Relaxed structures: In2Ga5P3As4

In In2Ga5P3As4, every Ga atom was replaced by B or Al. Each began in the structure of In2Ga5P3As4, and the atoms and the lattice relaxed within its symmetry.

In2Ga5P3As4 (R3m), relaxed in LDA (CP2K):
{"group": "R3m", "cell": {"a": 3.997, "c": 68.65}, "sites": [["As", "3a", 0, 0, 0.1058], ["As", "3a", 0, 0, 0.392], ["As", "3a", 0, 0, 0.5334], ["As", "3a", 0, 0, 0.8196], ["Ga", "3a", 0, 0, 0.0024], ["Ga", "3a", 0, 0, 0.1412], ["Ga", "3a", 0, 0, 0.4274], ["Ga", "3a", 0, 0, 0.7136], ["Ga", "3a", 0, 0, 0.8551], ["In", "3a", 0, 0, 0.2883], ["In", "3a", 0, 0, 0.5715], ["P", "3a", 0, 0, 0.2517], ["P", "3a", 0, 0, 0.6795], ["P", "3a", 0, 0, 0.9684]]}

In2B5P3As4 (R3m), relaxed in r2SCAN (our DFT code):
{"group": "R3m", "cell": {"a": 3.54, "c": 63.27}, "sites": [["As", "3a", 0, 0, 0.1043], ["As", "3a", 0, 0, 0.3944], ["As", "3a", 0, 0, 0.5241], ["As", "3a", 0, 0, 0.8142], ["B", "3a", 0, 0, 0.0097], ["B", "3a", 0, 0, 0.137], ["B", "3a", 0, 0, 0.4271], ["B", "3a", 0, 0, 0.717], ["B", "3a", 0, 0, 0.847], ["In", "3a", 0, 0, 0.2918], ["In", "3a", 0, 0, 0.5657], ["P", "3a", 0, 0, 0.2529], ["P", "3a", 0, 0, 0.6861], ["P", "3a", 0, 0, 0.9788]]}

In2B5P3As4 (R3m), relaxed in PBEsol (our DFT code):
{"group": "R3m", "cell": {"a": 3.474, "c": 63.922}, "sites": [["As", "3a", 0, 0, 0.1864], ["As", "3a", 0, 0, 0.477], ["As", "3a", 0, 0, 0.6053], ["As", "3a", 0, 0, 0.8958], ["B", "3a", 0, 0, 0.1539], ["B", "3a", 0, 0, 0.2825], ["B", "3a", 0, 0, 0.5729], ["B", "3a", 0, 0, 0.8634], ["B", "3a", 0, 0, 0.9893], ["In", "3a", 0, 0, 0.4357], ["In", "3a", 0, 0, 0.7083], ["P", "3a", 0, 0, 0.0198], ["P", "3a", 0, 0, 0.3131], ["P", "3a", 0, 0, 0.7467]]}

In2B5P3As4 (R3m), relaxed in LDA (CP2K):
{"group": "R3m", "cell": {"a": 3.441, "c": 63.848}, "sites": [["As", "3a", 0, 0, 0.1867], ["As", "3a", 0, 0, 0.4775], ["As", "3a", 0, 0, 0.605], ["As", "3a", 0, 0, 0.8959], ["B", "3a", 0, 0, 0.1544], ["B", "3a", 0, 0, 0.2823], ["B", "3a", 0, 0, 0.5729], ["B", "3a", 0, 0, 0.8637], ["B", "3a", 0, 0, 0.9888], ["In", "3a", 0, 0, 0.4362], ["In", "3a", 0, 0, 0.7081], ["P", "3a", 0, 0, 0.0192], ["P", "3a", 0, 0, 0.3126], ["P", "3a", 0, 0, 0.7467]]}

In2Al5P3As4 (R3m), relaxed in PBEsol (our DFT code):
{"group": "R3m", "cell": {"a": 4.034, "c": 69.138}, "sites": [["Al", "3a", 0, 0, 0.1447], ["Al", "3a", 0, 0, 0.2865], ["Al", "3a", 0, 0, 0.5725], ["Al", "3a", 0, 0, 0.8586], ["Al", "3a", 0, 0, 0.9977], ["As", "3a", 0, 0, 0.1802], ["As", "3a", 0, 0, 0.4664], ["As", "3a", 0, 0, 0.6081], ["As", "3a", 0, 0, 0.8942], ["In", "3a", 0, 0, 0.4284], ["In", "3a", 0, 0, 0.7118], ["P", "3a", 0, 0, 0.0318], ["P", "3a", 0, 0, 0.3208], ["P", "3a", 0, 0, 0.7484]]}

In2Al5P3As4 (R3m), relaxed in LDA (CP2K):
{"group": "R3m", "cell": {"a": 4.004, "c": 68.663}, "sites": [["Al", "3a", 0, 0, 0.0023], ["Al", "3a", 0, 0, 0.1414], ["Al", "3a", 0, 0, 0.4275], ["Al", "3a", 0, 0, 0.7136], ["Al", "3a", 0, 0, 0.8553], ["As", "3a", 0, 0, 0.1059], ["As", "3a", 0, 0, 0.392], ["As", "3a", 0, 0, 0.5334], ["As", "3a", 0, 0, 0.8197], ["In", "3a", 0, 0, 0.2882], ["In", "3a", 0, 0, 0.5715], ["P", "3a", 0, 0, 0.2516], ["P", "3a", 0, 0, 0.6793], ["P", "3a", 0, 0, 0.9683]]}

In2Al5P3As4 (R3m), held on the lattice of In2Ga5P3As4, relaxed in r2SCAN (our DFT code):
{"group": "R3m", "cell": {"a": 4.033, "c": 69.289}, "sites": [["Al", "3a", 0, 0, 0.1449], ["Al", "3a", 0, 0, 0.2863], ["Al", "3a", 0, 0, 0.5725], ["Al", "3a", 0, 0, 0.8587], ["Al", "3a", 0, 0, 0.9976], ["As", "3a", 0, 0, 0.1803], ["As", "3a", 0, 0, 0.4666], ["As", "3a", 0, 0, 0.6079], ["As", "3a", 0, 0, 0.8941], ["In", "3a", 0, 0, 0.4286], ["In", "3a", 0, 0, 0.7118], ["P", "3a", 0, 0, 0.0316], ["P", "3a", 0, 0, 0.3206], ["P", "3a", 0, 0, 0.7484]]}

In2Al5P3As4 (R3m), held on the lattice of In2Ga5P3As4, relaxed in PBEsol (our DFT code):
{"group": "R3m", "cell": {"a": 4.024, "c": 69.084}, "sites": [["Al", "3a", 0, 0, 0.0023], ["Al", "3a", 0, 0, 0.1414], ["Al", "3a", 0, 0, 0.4275], ["Al", "3a", 0, 0, 0.7135], ["Al", "3a", 0, 0, 0.8553], ["As", "3a", 0, 0, 0.1058], ["As", "3a", 0, 0, 0.392], ["As", "3a", 0, 0, 0.5336], ["As", "3a", 0, 0, 0.8198], ["In", "3a", 0, 0, 0.2882], ["In", "3a", 0, 0, 0.5715], ["P", "3a", 0, 0, 0.2516], ["P", "3a", 0, 0, 0.6792], ["P", "3a", 0, 0, 0.9683]]}

In2Al5P3As4 (R3m), held on the lattice of In2Ga5P3As4, relaxed in LDA (CP2K):
{"group": "R3m", "cell": {"a": 3.997, "c": 68.651}, "sites": [["Al", "3a", 0, 0, 0.1447], ["Al", "3a", 0, 0, 0.2864], ["Al", "3a", 0, 0, 0.5725], ["Al", "3a", 0, 0, 0.8586], ["Al", "3a", 0, 0, 0.9977], ["As", "3a", 0, 0, 0.1802], ["As", "3a", 0, 0, 0.4666], ["As", "3a", 0, 0, 0.608], ["As", "3a", 0, 0, 0.8941], ["In", "3a", 0, 0, 0.4285], ["In", "3a", 0, 0, 0.7118], ["P", "3a", 0, 0, 0.0317], ["P", "3a", 0, 0, 0.3207], ["P", "3a", 0, 0, 0.7484]]}
